Relaxed structures from a DFT study of interstitial Ti in MoSi2 (P6222)

They can include metastable forms and reference structures, such as a clean host or a free molecule. Learned potentials proposed many of the starting structures, and made any amorphous part.

A periodic cell (Mo24Si48Ti, charge +4), relaxed in r2SCAN:
73
Lattice="0 -7.9397 -6.5772 0 -7.9397 6.5772 -9.1679 0 -6.5772" pbc="T T T"
Si -8.088 -8.595 -11.011
Si -4.542 -7.905 -9.792
Mo -8.078 -9.938 -8.79
Si -8.027 -7.274 -8.817
Si -8.048 -4.579 -8.785
Mo -5.726 -5.914 -8.748
Si -5.942 -8.936 -8.493
Si -6.9 -13.215 -6.641
Mo -4.62 -11.906 -6.602
Si -6.91 -10.645 -6.57
Mo -6.913 -7.924 -6.555
Mo -2.309 -7.941 -6.551
Si -6.927 -5.233 -6.612
Si -6.919 -2.652 -6.62
Si -4.568 -9.255 -6.526
Si -4.676 -6.598 -6.496
Ti -6.008 -15.008 -4.748
Mo -8.142 -13.837 -4.416
Si -5.774 -12.487 -4.361
Si -8.032 -11.24 -4.405
Si -3.431 -11.234 -4.441
Mo -5.753 -9.921 -4.414
Mo -1.165 -9.916 -4.416
Si -8.094 -8.577 -4.416
Si -3.472 -8.576 -4.384
Si -5.761 -7.29 -4.391
Si -1.16 -7.276 -4.405
Mo -8.067 -5.931 -4.429
Mo -3.47 -5.945 -4.404
Si -5.796 -4.624 -4.437
Si -1.196 -4.6 -4.385
Si -3.449 -3.383 -4.395
Si -8.041 -3.312 -4.426
Mo -5.75 -1.965 -4.424
Si -5.727 -8.581 -2.272
Si -8.125 -7.278 -2.277
Mo -5.767 -5.942 -2.265
Mo -1.156 -13.849 -2.218
Si -3.452 -12.425 -2.245
Si -5.799 -11.231 -2.197
Si -1.198 -11.237 -2.228
Mo -8.073 -9.915 -2.244
Mo -3.466 -9.906 -2.239
Si -1.131 -8.571 -2.24
Si -3.482 -7.277 -2.247
Mo -1.165 -5.931 -2.22
Si -8.032 -4.613 -2.23
Si -3.434 -4.614 -2.209
Si -5.789 -3.404 -2.239
Si -1.196 -3.308 -2.216
Mo -3.486 -2.003 -2.211
Si -3.284 -14.775 -1.833
Mo -6.963 -7.936 -0.188
Si -2.316 -10.607 -0.062
Si -4.678 -9.212 -0.099
Mo -2.288 -7.922 -0.08
Si -4.53 -6.581 -0.137
Si -0.054 -1.292 -0.054
Si -0.049 -14.567 -0.049
Si -2.32 -13.153 0.029
Mo -4.617 -11.871 -0.003
Mo -0.029 -11.907 -0.017
Si -0.036 -9.226 -0.038
Si -0.01 -6.624 -0.047
Si -2.312 -5.248 -0.033
Mo -0.026 -3.945 -0.029
Si -2.303 -2.67 -0.035
Si -3.325 -8.879 1.851
Mo -1.172 -9.918 2.145
Si -1.167 -7.263 2.149
Si -1.187 -4.596 2.147
Mo -3.442 -5.939 2.157
Si -1.191 -8.576 4.349

A periodic cell (Mo24Si48Ti, charge +2), relaxed in r2SCAN:
73
Lattice="0 -7.9397 -6.5772 0 -7.9397 6.5772 -9.1679 0 -6.5772" pbc="T T T"
Si -8.067 -8.594 -11.001
Mo -8.09 -9.943 -8.786
Si -8.033 -7.273 -8.811
Si -8.033 -4.591 -8.792
Mo -5.719 -5.899 -8.714
Si -5.942 -8.936 -8.519
Si -6.903 -13.229 -6.632
Si -6.903 -10.648 -6.572
Si -4.572 -9.249 -6.552
Mo -6.914 -7.93 -6.555
Mo -2.308 -7.926 -6.551
Si -6.927 -5.228 -6.604
Si -6.928 -2.649 -6.642
Si -4.672 -6.601 -6.509
Ti -5.95 -15.076 -4.805
Mo -8.136 -13.839 -4.396
Si -5.769 -12.523 -4.381
Si -8.035 -11.249 -4.407
Si -3.436 -11.235 -4.44
Mo -5.749 -9.927 -4.416
Mo -1.165 -9.908 -4.421
Si -8.088 -8.579 -4.419
Si -3.48 -8.573 -4.394
Si -5.753 -7.292 -4.393
Si -1.154 -7.27 -4.403
Mo -8.068 -5.929 -4.429
Mo -3.474 -5.948 -4.412
Si -5.805 -4.616 -4.43
Si -1.191 -4.603 -4.384
Si -3.451 -3.391 -4.39
Si -8.051 -3.31 -4.434
Mo -5.817 -1.986 -4.424
Si -4.532 -15.811 -3.204
Mo -8.079 -9.919 -2.255
Si -5.726 -8.583 -2.266
Si -8.133 -7.279 -2.282
Mo -5.766 -5.949 -2.259
Mo -1.145 -13.838 -2.212
Si -3.455 -12.412 -2.228
Si -5.803 -11.234 -2.209
Si -1.199 -11.232 -2.228
Mo -3.468 -9.896 -2.239
Si -1.137 -8.571 -2.234
Si -3.478 -7.279 -2.245
Mo -1.183 -5.941 -2.21
Si -8.031 -4.61 -2.225
Si -3.432 -4.62 -2.207
Si -5.789 -3.41 -2.248
Si -1.197 -3.314 -2.217
Mo -3.481 -2.025 -2.224
Si -3.28 -14.759 -1.848
Mo -6.977 -7.935 -0.207
Si -2.315 -10.596 -0.056
Si -4.696 -9.196 -0.079
Mo -2.287 -7.937 -0.058
Si -4.5 -6.565 -0.136
Si -0.054 -1.285 -0.053
Si -0.031 -14.565 -0.038
Si -2.318 -13.142 0.027
Mo -0.028 -11.895 -0.018
Mo -4.621 -11.846 0.006
Si -0.04 -9.232 -0.031
Si -0.013 -6.633 -0.045
Si -2.311 -5.247 -0.022
Mo -4.618 -3.964 -0.038
Mo -0.031 -3.95 -0.04
Si -2.305 -2.662 -0.043
Si -3.344 -8.898 1.878
Mo -1.171 -9.923 2.149
Si -1.182 -4.586 2.147
Si -1.17 -7.263 2.161
Mo -3.422 -5.893 2.175
Si -1.196 -8.573 4.352

A periodic cell (Mo24Si48Ti), relaxed in r2SCAN:
73
Lattice="0 -7.9397 -6.5772 0 -7.9397 6.5772 -9.1679 0 -6.5772" pbc="T T T"
Si -8.077 -8.596 -10.963
Mo -8.044 -9.914 -8.801
Si -8.052 -7.282 -8.771
Mo -5.748 -5.976 -8.753
Si -5.704 -8.645 -8.711
Si -8.035 -4.601 -8.746
Si -7.07 -13.134 -6.729
Si -9.164 -14.603 -6.563
Si -6.871 -10.566 -6.601
Si -9.156 -9.242 -6.587
Si -4.58 -9.212 -6.594
Mo -6.873 -7.934 -6.577
Mo -2.282 -7.934 -6.56
Si -4.571 -6.645 -6.576
Si -6.893 -5.276 -6.59
Mo -4.571 -3.99 -6.551
Si -6.918 -2.658 -6.529
Ti -5.21 -13.578 -5.469
Mo -8.049 -13.871 -4.391
Si -3.53 -11.376 -4.422
Si -8.135 -11.15 -4.436
Mo -5.762 -9.861 -4.39
Mo -1.15 -9.924 -4.397
Si -8.035 -8.56 -4.375
Si -3.46 -8.644 -4.436
Si -5.717 -7.269 -4.388
Si -1.127 -7.283 -4.381
Mo -8.017 -5.953 -4.404
Mo -3.433 -5.946 -4.404
Si -5.751 -4.641 -4.394
Si -1.157 -4.618 -4.384
Si -8.028 -3.325 -4.391
Si -3.406 -3.321 -4.372
Mo -5.733 -2.032 -4.369
Si -5.754 -15.426 -4.229
Si -6.128 -12.238 -3.945
Si -3.313 -7.341 -2.368
Si -8.06 -4.607 -2.257
Si -3.398 -12.574 -2.177
Si -1.191 -11.268 -2.223
Mo -3.447 -9.953 -2.234
Mo -8.022 -9.906 -2.171
Si -5.72 -8.58 -2.215
Si -1.092 -8.615 -2.198
Si -8.041 -7.276 -2.17
Mo -5.763 -5.961 -2.206
Mo -1.148 -5.951 -2.186
Si -3.396 -4.613 -2.213
Si -5.819 -3.322 -2.239
Si -1.179 -3.306 -2.173
Mo -3.391 -1.952 -2.224
Si -3.451 -15.29 -2.148
Mo -1.081 -13.9 -2.145
Si -5.714 -11.109 -2.01
Si -4.479 -7.092 -0.415
Mo -4.571 -3.768 -0.204
Si -2.288 -13.213 -0.007
Mo -0.026 -11.868 -0.017
Si -2.269 -10.616 -0.014
Mo -6.857 -7.965 0.037
Mo -2.257 -8.004 -0.018
Si -0.005 -6.636 0.002
Si -2.43 -5.298 0.024
Mo 0 -3.971 0.006
Si -2.295 -2.675 0.014
Si -0.012 -1.299 -0.01
Si -4.562 -9.388 0.051
Mo -1.135 -9.925 2.183
Si -3.414 -8.599 2.21
Si -1.084 -7.302 2.215
Si -1.169 -4.642 2.172
Mo -3.256 -6.05 2.376
Si -1.122 -8.59 4.391

A periodic cell (Mo24Si48Ti, charge +1, atomic moments summing to 1 μB), relaxed in r2SCAN:
73
Lattice="0 -7.9397 -6.5772 0 -7.9397 6.5772 -9.1679 0 -6.5772" pbc="T T T"
Si -8.085 -8.598 -10.961
Mo -8.039 -9.915 -8.802
Si -8.049 -7.287 -8.776
Mo -5.738 -5.978 -8.777
Si -5.703 -8.653 -8.703
Si -8.039 -4.605 -8.746
Si -7.108 -13.128 -6.747
Si -6.874 -10.566 -6.601
Si -9.154 -9.241 -6.59
Si -4.575 -9.206 -6.593
Mo -6.872 -7.93 -6.582
Mo -2.286 -7.932 -6.562
Si -9.162 -6.637 -6.579
Si -4.572 -6.641 -6.581
Si -6.887 -5.281 -6.595
Mo -9.16 -3.971 -6.571
Mo -4.572 -3.993 -6.559
Si -6.913 -2.662 -6.53
Ti -5.267 -13.584 -5.436
Mo -8.063 -13.87 -4.404
Si -3.502 -11.354 -4.419
Si -8.151 -11.145 -4.442
Mo -5.761 -9.861 -4.393
Mo -1.149 -9.924 -4.397
Si -8.026 -8.563 -4.375
Si -3.459 -8.631 -4.431
Si -5.719 -7.268 -4.387
Si -1.133 -7.285 -4.381
Mo -8.008 -5.957 -4.402
Mo -3.433 -5.948 -4.397
Si -5.746 -4.645 -4.389
Si -1.165 -4.622 -4.388
Si -8.021 -3.326 -4.394
Si -3.408 -3.327 -4.372
Mo -5.726 -2.045 -4.369
Si -5.759 -15.468 -4.219
Si -6.161 -12.218 -3.919
Si -3.321 -7.338 -2.353
Si -8.064 -4.597 -2.268
Si -3.451 -15.286 -2.166
Mo -1.097 -13.901 -2.162
Si -3.4 -12.58 -2.197
Si -1.192 -11.267 -2.222
Mo -3.446 -9.954 -2.231
Mo -8.019 -9.905 -2.171
Si -5.717 -8.571 -2.209
Si -1.094 -8.612 -2.198
Si -8.039 -7.277 -2.17
Mo -5.752 -5.959 -2.187
Mo -1.146 -5.952 -2.187
Si -3.398 -4.611 -2.2
Si -5.808 -3.325 -2.224
Si -1.174 -3.309 -2.179
Mo -3.391 -1.962 -2.219
Si -5.707 -11.093 -2.005
Si -4.473 -7.08 -0.382
Mo -4.566 -3.773 -0.159
Si -0.012 -14.605 0.006
Si -2.296 -13.216 -0.015
Mo -0.038 -11.868 -0.022
Si -2.277 -10.618 -0.014
Si -4.564 -9.387 0.045
Mo -2.253 -8.001 -0.011
Si -2.381 -5.284 0.015
Si -2.285 -2.667 0.011
Si -0.01 -1.298 -0.01
Mo -6.861 -7.965 0.051
Mo -1.136 -9.927 2.182
Si -3.412 -8.614 2.209
Si -1.07 -7.31 2.213
Si -1.156 -4.633 2.172
Mo -3.245 -6.053 2.318
Si -1.124 -8.591 4.391

A periodic cell (Mo24Si48Ti, charge +3, atomic moments summing to 0.8 μB), relaxed in r2SCAN:
73
Lattice="0 -7.9397 -6.5772 0 -7.9397 6.5772 -9.1679 0 -6.5772" pbc="T T T"
Si -8.075 -8.591 -11
Si -4.563 -7.887 -9.783
Mo -8.086 -9.942 -8.786
Si -8.027 -7.273 -8.812
Si -8.039 -4.586 -8.789
Mo -5.721 -5.903 -8.727
Si -5.94 -8.951 -8.491
Si -6.905 -13.22 -6.638
Si -6.907 -10.647 -6.568
Mo -6.915 -7.928 -6.552
Mo -2.309 -7.935 -6.552
Si -6.928 -5.229 -6.607
Si -6.923 -2.65 -6.632
Si -4.567 -9.255 -6.533
Si -4.673 -6.598 -6.503
Ti -5.97 -15.042 -4.797
Mo -8.138 -13.84 -4.404
Si -5.773 -12.507 -4.368
Si -8.034 -11.246 -4.404
Si -3.435 -11.236 -4.439
Mo -5.751 -9.923 -4.413
Mo -1.164 -9.913 -4.417
Si -8.091 -8.579 -4.417
Si -3.474 -8.576 -4.388
Si -5.756 -7.291 -4.393
Si -1.155 -7.272 -4.405
Mo -8.068 -5.929 -4.429
Mo -3.47 -5.946 -4.409
Si -5.799 -4.621 -4.435
Si -1.192 -4.604 -4.386
Si -3.447 -3.383 -4.394
Si -8.046 -3.309 -4.43
Mo -5.781 -1.971 -4.421
Mo -8.078 -9.917 -2.251
Si -5.724 -8.583 -2.269
Si -8.132 -7.278 -2.282
Mo -5.768 -5.945 -2.265
Mo -1.155 -13.845 -2.217
Si -3.455 -12.422 -2.234
Si -5.801 -11.232 -2.203
Si -1.2 -11.235 -2.228
Mo -3.466 -9.9 -2.238
Si -1.133 -8.57 -2.237
Si -3.476 -7.278 -2.249
Mo -1.175 -5.937 -2.215
Si -8.034 -4.612 -2.228
Si -3.432 -4.617 -2.21
Si -5.789 -3.411 -2.245
Si -1.197 -3.312 -2.218
Mo -3.487 -2.01 -2.22
Si -3.284 -14.778 -1.846
Mo -6.971 -7.938 -0.204
Si -2.316 -10.601 -0.057
Si -4.684 -9.201 -0.086
Mo -2.288 -7.929 -0.07
Si -4.507 -6.569 -0.147
Si -0.054 -1.288 -0.052
Si -0.038 -14.567 -0.043
Si -2.32 -13.147 0.025
Mo -4.619 -11.856 0.004
Mo -0.028 -11.899 -0.017
Si -0.038 -9.229 -0.034
Si -0.011 -6.628 -0.047
Si -2.309 -5.245 -0.027
Mo -4.62 -3.968 -0.032
Mo -0.029 -3.946 -0.035
Si -2.304 -2.666 -0.039
Si -3.332 -8.872 1.873
Mo -1.173 -9.919 2.148
Si -1.184 -4.591 2.147
Si -1.167 -7.263 2.153
Mo -3.434 -5.92 2.165
Si -1.192 -8.574 4.351

A periodic cell (Mo24Si48Ti, charge +3, atomic moments summing to 0.8 μB), relaxed in r2SCAN:
73
Lattice="0 -7.9397 -6.5772 0 -7.9397 6.5772 -9.1679 0 -6.5772" pbc="T T T"
Si -8.104 -8.549 -11.012
Si -6.313 -8.458 -9.203
Mo -8.095 -9.924 -8.777
Mo -5.764 -5.934 -8.822
Si -8 -4.568 -8.768
Si -8.204 -7.177 -8.713
Si -4.758 -8.104 -7.797
Si -9.144 -14.541 -6.557
Si -6.889 -13.163 -6.566
Mo -9.166 -11.871 -6.551
Si -6.864 -10.551 -6.578
Mo -6.933 -7.906 -6.575
Si -6.892 -5.232 -6.58
Mo -9.152 -3.948 -6.557
Si -6.881 -2.642 -6.572
Si -9.166 -1.271 -6.572
Mo -4.582 -11.892 -6.53
Mo -2.254 -7.918 -6.535
Ti -4.54 -6.343 -6.335
Si -4.316 -9.507 -6.21
Si -5.687 -15.119 -4.496
Mo -8.051 -13.851 -4.377
Si -5.784 -12.514 -4.364
Si -8.014 -11.208 -4.381
Mo -1.148 -9.891 -4.381
Si -8.033 -8.556 -4.363
Si -5.738 -4.614 -4.353
Si -8.012 -3.311 -4.384
Mo -5.746 -1.973 -4.419
Si -3.396 -11.252 -4.321
Mo -5.754 -9.912 -4.33
Si -3.422 -8.473 -4.286
Si -5.783 -7.26 -4.309
Si -1.12 -7.233 -4.342
Mo -8.029 -5.914 -4.345
Si -1.141 -4.57 -4.349
Si -3.391 -3.251 -4.339
Mo -3.394 -5.868 -4.238
Si -3.15 -15.111 -2.358
Mo -1.117 -13.843 -2.184
Si -5.773 -11.216 -2.169
Si -1.2 -11.23 -2.171
Mo -8.026 -9.885 -2.164
Mo -3.441 -9.891 -2.181
Si -1.158 -8.574 -2.164
Si -5.709 -8.545 -2.161
Si -8.038 -7.247 -2.168
Mo -5.719 -5.904 -2.156
Mo -1.151 -5.907 -2.15
Si -7.973 -4.57 -2.172
Si -5.738 -3.251 -2.175
Si -1.147 -3.279 -2.185
Mo -3.385 -1.957 -2.164
Si -3.442 -12.555 -2.141
Si -3.462 -7.253 -2.13
Si -3.401 -4.552 -2.136
Si -2.242 -13.15 0.046
Mo -4.575 -11.786 0.028
Si -2.272 -10.558 0.024
Si -4.589 -9.183 -0.006
Si -0.019 -9.205 0.027
Mo -6.879 -7.895 0.012
Mo -2.298 -7.905 0.032
Si -4.554 -6.605 -0.015
Si -2.286 -5.24 0.028
Si -2.196 -2.697 0.004
Si -0.009 -6.6 0.057
Mo -1.13 -9.877 2.214
Si -3.454 -8.586 2.187
Si -1.11 -7.26 2.2
Mo -3.435 -5.912 2.177
Si -1.144 -4.576 2.213
Si -1.065 -8.575 4.413

A periodic cell (Mo24Si48Ti, charge +3, atomic moments summing to 0.9 μB), relaxed in r2SCAN:
73
Lattice="0 -7.9397 -6.5772 0 -7.9397 6.5772 -9.1679 0 -6.5772" pbc="T T T"
Si -8.061 -8.595 -10.932
Si -7.965 -4.643 -8.801
Mo -8.041 -9.986 -8.74
Si -5.72 -8.638 -8.725
Si -8.047 -7.315 -8.744
Mo -5.757 -5.998 -8.712
Mo -9.039 -3.908 -6.686
Si -6.786 -2.641 -6.692
Si -9.155 -14.611 -6.558
Si -6.865 -10.645 -6.552
Si -4.584 -9.283 -6.561
Mo -2.292 -7.982 -6.565
Si -4.587 -6.678 -6.56
Si -9.149 -6.619 -6.578
Si -6.864 -5.282 -6.59
Mo -4.571 -3.982 -6.572
Si -9.163 -1.32 -6.601
Si -6.865 -13.257 -6.499
Mo -9.166 -11.925 -6.498
Mo -6.891 -7.973 -6.549
Si -7.804 -3.205 -4.596
Mo -8.019 -13.931 -4.374
Si -7.988 -11.278 -4.37
Mo -5.699 -9.974 -4.39
Mo -1.129 -9.952 -4.371
Si -8.05 -8.59 -4.383
Si -3.452 -8.647 -4.398
Si -5.713 -7.325 -4.384
Si -1.136 -7.32 -4.402
Mo -3.456 -5.984 -4.403
Mo -8.02 -5.944 -4.362
Si -5.733 -4.664 -4.391
Si -1.175 -4.639 -4.376
Si -3.451 -3.309 -4.393
Mo -5.719 -2.01 -4.367
Si -5.78 -15.285 -4.311
Si -5.759 -12.617 -4.341
Si -3.456 -11.302 -4.324
Si -3.52 -4.57 -2.357
Mo -1.152 -6.008 -2.256
Si -3.405 -12.595 -2.182
Si -5.732 -11.305 -2.212
Mo -7.995 -9.914 -2.241
Mo -3.439 -9.927 -2.17
Si -5.725 -8.618 -2.204
Si -1.115 -8.575 -2.198
Si -8.042 -7.332 -2.186
Si -3.494 -7.346 -2.235
Mo -5.749 -6.003 -2.202
Si -1.166 -3.353 -2.2
Si -5.778 -3.341 -2.164
Mo -3.454 -2.041 -2.159
Si -3.494 -15.281 -2.135
Mo -1.132 -13.908 -2.138
Si -7.891 -4.691 -2.01
Si -1.272 -11.078 -1.869
Si -2.751 -5.585 -0.477
Si -2.306 -13.225 0.019
Si -4.598 -9.256 0.008
Si -0.011 -9.232 0.031
Mo -6.89 -7.98 0.012
Mo -2.304 -7.942 0.029
Mo -4.598 -4.046 0.004
Si -2.237 -2.75 -0.007
Si -2.361 -10.574 0.13
Si -4.72 -6.741 0.087
Ti -1.618 -4.954 1.328
Mo -1.163 -9.921 2.223
Si -3.485 -8.62 2.25
Si -1.154 -7.338 2.254
Mo -3.613 -6.08 2.287
Si -0.365 -4.179 2.994
Si -1.124 -8.61 4.415

A periodic cell (Mo24Si48Ti, charge +2), relaxed in r2SCAN:
73
Lattice="0 -7.9397 -6.5772 0 -7.9397 6.5772 -9.1679 0 -6.5772" pbc="T T T"
Si -7.985 -8.604 -10.945
Mo -7.998 -9.935 -8.783
Si -5.692 -8.585 -8.783
Si -8.03 -7.316 -8.753
Mo -5.747 -5.949 -8.789
Si -8.036 -4.654 -8.768
Si -9.035 -14.647 -6.77
Si -6.839 -13.207 -6.601
Mo -9.156 -11.933 -6.614
Si -6.844 -10.606 -6.611
Si -9.136 -9.239 -6.572
Si -4.594 -9.206 -6.599
Mo -6.844 -7.935 -6.583
Mo -2.251 -7.878 -6.563
Si -9.122 -6.656 -6.556
Si -4.601 -6.645 -6.576
Si -6.876 -5.253 -6.587
Si -6.859 -2.656 -6.576
Mo -9.127 -3.941 -6.509
Si -9.15 -1.276 -6.537
Si -1.147 -5.601 -5.191
Si -5.696 -15.222 -4.402
Mo -8.011 -13.918 -4.428
Si -5.763 -12.554 -4.399
Si -7.972 -11.225 -4.434
Si -3.46 -11.248 -4.378
Mo -5.735 -9.919 -4.398
Mo -1.145 -9.945 -4.377
Si -8.028 -8.557 -4.421
Si -3.488 -8.585 -4.383
Si -5.708 -7.277 -4.383
Mo -3.431 -5.958 -4.401
Mo -7.985 -5.94 -4.401
Si -5.713 -4.616 -4.39
Si -7.967 -3.324 -4.378
Si -3.414 -3.275 -4.43
Mo -5.693 -1.985 -4.392
Si -1.129 -7.554 -4.154
Ti -1.103 -4.094 -3.55
Si -3.509 -12.514 -2.313
Si -7.962 -7.29 -2.278
Si -3.483 -15.202 -2.207
Mo -1.137 -13.866 -2.248
Si -5.8 -11.258 -2.202
Si -1.18 -11.275 -2.204
Mo -8.027 -9.91 -2.198
Mo -3.447 -9.932 -2.204
Si -5.696 -8.596 -2.199
Si -3.459 -7.3 -2.17
Mo -5.701 -5.947 -2.201
Si -7.968 -4.614 -2.209
Si -3.327 -4.628 -2.193
Si -5.71 -3.326 -2.208
Mo -3.402 -1.94 -2.175
Si -1.12 -8.7 -2.075
Mo -1.131 -6.101 -2.096
Si -1.132 -2.805 -1.743
Si -2.514 -13.186 -0.304
Mo -4.591 -11.898 -0.023
Si -2.26 -10.603 0.015
Si -4.569 -9.23 -0.013
Mo -6.86 -7.947 -0.004
Mo -2.306 -7.942 -0.008
Si -4.56 -6.643 -0.011
Si -2.288 -5.273 -0.007
Mo -4.566 -3.956 -0.013
Si -2.393 -2.616 0.147
Mo -1.146 -9.709 2.141
Si -1.125 -7.219 2.14
Si -3.447 -8.557 2.173
Mo -3.444 -5.935 2.169
Si -1.165 -4.615 2.179
Si -1.114 -8.427 4.32

A periodic cell (Mo24Si48Ti, charge +2), relaxed in r2SCAN:
73
Lattice="0 -7.9397 -6.5772 0 -7.9397 6.5772 -9.1679 0 -6.5772" pbc="T T T"
Si -8.069 -8.602 -10.921
Mo -8.058 -9.925 -8.748
Si -5.724 -8.598 -8.746
Si -8.083 -7.306 -8.74
Mo -5.739 -5.968 -8.732
Si -8.01 -4.671 -8.678
Mo -4.598 -11.919 -6.562
Si -6.843 -10.69 -6.642
Mo -6.868 -7.955 -6.596
Si -6.882 -2.682 -6.551
Si -6.899 -13.216 -6.511
Si -4.606 -9.247 -6.542
Si -4.614 -6.646 -6.516
Si -6.9 -5.278 -6.53
Mo -4.612 -3.974 -6.527
Si -9.143 -1.369 -6.505
Mo -2.367 -7.926 -6.411
Si -7.848 -9.269 -4.862
Si -3.43 -11.261 -4.358
Mo -5.672 -9.996 -4.369
Mo -8.059 -5.9 -4.356
Si -5.769 -4.633 -4.355
Si -8.02 -3.302 -4.366
Si -3.455 -3.341 -4.352
Mo -5.755 -1.992 -4.357
Si -5.732 -15.241 -4.34
Mo -8.049 -13.929 -4.341
Si -5.746 -12.585 -4.338
Si -8.044 -11.483 -4.29
Mo -1.18 -9.918 -4.341
Si -3.517 -8.588 -4.311
Si -5.804 -7.315 -4.346
Si -1.159 -7.289 -4.31
Mo -3.494 -5.951 -4.321
Si -1.222 -4.635 -4.348
Si -8.824 -8.047 -3.47
Si -1.216 -11.243 -2.151
Mo -7.995 -10.017 -2.185
Si -5.761 -8.609 -2.168
Si -1.184 -8.574 -2.198
Mo -1.167 -5.951 -2.156
Si -3.414 -4.622 -2.152
Si -8.031 -4.526 -2.181
Si -5.748 -3.336 -2.199
Si -1.173 -3.308 -2.165
Mo -3.503 -2.003 -2.169
Si -3.493 -15.205 -2.14
Mo -1.235 -13.835 -2.136
Si -3.462 -12.549 -2.144
Si -5.767 -11.287 -2.145
Mo -3.472 -9.93 -2.145
Si -3.513 -7.293 -2.149
Mo -5.746 -5.957 -2.146
Si -7.984 -6.924 -1.821
Si -0.131 -9.244 -0.11
Mo -0.022 -11.952 0.034
Si -2.328 -10.646 0.035
Si -4.617 -9.237 0.032
Mo -2.318 -7.938 0.017
Si -4.598 -6.65 0.035
Si 0.001 -6.648 0.042
Si -2.314 -5.237 0.019
Si -2.275 -2.637 0.027
Si -0.117 -14.604 0.112
Si -2.357 -13.206 0.061
Mo -6.868 -7.949 0.078
Mo -0.018 -3.98 0.059
Mo -1.143 -9.947 2.144
Si -1.383 -7.091 2.121
Si -3.47 -8.602 2.237
Mo -3.504 -5.92 2.207
Si -1.189 -4.561 2.241
Ti -1.306 -8.617 4.632

A periodic cell (Mo24Si48Ti, charge +2, atomic moments summing to 1.6 μB), relaxed in r2SCAN:
73
Lattice="0 -7.9397 -6.5772 0 -7.9397 6.5772 -9.1679 0 -6.5772" pbc="T T T"
Si -8.069 -8.607 -10.936
Mo -8.051 -9.928 -8.752
Si -8.077 -7.306 -8.751
Si -5.745 -8.609 -8.748
Mo -5.742 -5.968 -8.738
Si -8.012 -4.654 -8.71
Si -6.872 -10.659 -6.599
Mo -6.882 -7.949 -6.588
Si -9.165 -6.639 -6.565
Si -6.884 -2.68 -6.557
Si -6.878 -13.195 -6.488
Mo -4.601 -11.924 -6.526
Si -4.625 -9.252 -6.537
Si -4.619 -6.646 -6.517
Si -6.903 -5.272 -6.549
Mo -4.606 -3.982 -6.548
Mo -2.356 -7.93 -6.423
Si -7.879 -9.068 -4.735
Si -3.42 -11.266 -4.36
Mo -5.711 -9.973 -4.367
Mo -8.041 -5.914 -4.381
Si -5.767 -4.63 -4.367
Si -1.21 -4.645 -4.365
Si -3.463 -3.365 -4.371
Si -8.016 -3.305 -4.391
Mo -5.758 -2 -4.372
Si -5.711 -15.246 -4.335
Mo -8.047 -13.914 -4.338
Si -5.751 -12.577 -4.329
Si -8.037 -11.407 -4.33
Mo -1.164 -9.929 -4.346
Si -3.513 -8.594 -4.32
Si -5.78 -7.303 -4.343
Si -1.159 -7.303 -4.305
Mo -3.482 -5.962 -4.343
Si -8.906 -7.945 -3.229
Mo -1.167 -13.863 -2.151
Si -3.44 -12.555 -2.155
Si -1.209 -11.256 -2.157
Mo -8.008 -9.993 -2.176
Mo -3.466 -9.939 -2.157
Si -5.753 -8.599 -2.156
Si -1.166 -8.593 -2.187
Si -3.496 -7.304 -2.157
Mo -1.17 -5.967 -2.168
Si -3.432 -4.647 -2.157
Si -8.032 -4.496 -2.207
Si -1.175 -3.371 -2.18
Si -5.77 -3.34 -2.188
Mo -3.592 -2.079 -2.168
Si -3.525 -15.188 -2.122
Si -5.767 -11.279 -2.149
Mo -5.707 -5.947 -2.147
Si -7.883 -6.813 -1.744
Si -0.092 -9.265 -0.077
Si -2.343 -13.218 0.039
Mo -0.014 -11.942 0.027
Si -2.321 -10.646 0.025
Si -4.601 -9.247 0.032
Mo -2.313 -7.953 0.012
Si -4.579 -6.653 0.039
Si -2.316 -5.248 0.014
Mo -0.023 -3.987 0.034
Si -2.283 -2.647 0.022
Si -0.013 -1.332 0.028
Si -0.104 -14.605 0.132
Mo -6.845 -7.94 0.096
Si -1.35 -7.133 2.078
Mo -1.152 -9.971 2.151
Mo -3.471 -5.945 2.217
Si -1.173 -4.582 2.223
Si -3.453 -8.617 2.252
Ti -1.508 -8.773 4.528
